Relaxed structures: GaAl5N5P

In GaAl5N5P, one Al atom in 15 (site 2 of 5) was replaced by Cd, Er or Hg. All runs used one cell of 36 atoms, in which the atoms and the lattice relaxed.

Cd substituting for Al (site 2 of 5) in GaAl5N5P (P3m1), 1 in 15, relaxed in LDA (VASP):
{"group": "P31m", "cell": {"a": 5.538, "c": 16.01}, "sites": [["Al", "1a", 0, 0, 0.01], ["Al", "2b", "1/3", "2/3", 0.007], ["Al", "2b", "1/3", "2/3", 0.3141], ["Al", "3c", 0, 0.6598, 0.162], ["Al", "3c", 0, 0.6651, 0.4673], ["Al", "3c", 0, 0.6687, 0.8542], ["Cd", "1a", 0, 0, 0.3133], ["Ga", "1a", 0, 0, 0.6954], ["Ga", "2b", "1/3", "2/3", 0.6999], ["N", "1a", 0, 0, 0.1277], ["N", "1a", 0, 0, 0.4552], ["N", "1a", 0, 0, 0.8163], ["N", "2b", "1/3", "2/3", 0.1229], ["N", "2b", "1/3", "2/3", 0.4378], ["N", "2b", "1/3", "2/3", 0.8195], ["N", "3c", 0, 0.6223, 0.2777], ["N", "3c", 0, 0.6687, 0.9707], ["P", "3c", 0, 0.6608, 0.6214]]}

Hg substituting for Al (site 2 of 5) in GaAl5N5P (P3m1), 1 in 15, relaxed in LDA (VASP):
{"group": "P31m", "cell": {"a": 5.538, "c": 16.068}, "sites": [["Al", "1a", 0, 0, 0.0092], ["Al", "2b", "1/3", "2/3", 0.0064], ["Al", "2b", "1/3", "2/3", 0.3144], ["Al", "3c", 0, 0.6603, 0.161], ["Al", "3c", 0, 0.6643, 0.4686], ["Al", "3c", 0, 0.6689, 0.854], ["Ga", "1a", 0, 0, 0.6951], ["Ga", "2b", "1/3", "2/3", 0.7006], ["Hg", "1a", 0, 0, 0.3153], ["N", "1a", 0, 0, 0.1264], ["N", "1a", 0, 0, 0.4608], ["N", "1a", 0, 0, 0.8158], ["N", "2b", "1/3", "2/3", 0.1219], ["N", "2b", "1/3", "2/3", 0.4377], ["N", "2b", "1/3", "2/3", 0.8196], ["N", "3c", 0, 0.6169, 0.2762], ["N", "3c", 0, 0.6688, 0.9701], ["P", "3c", 0, 0.6593, 0.622]]}
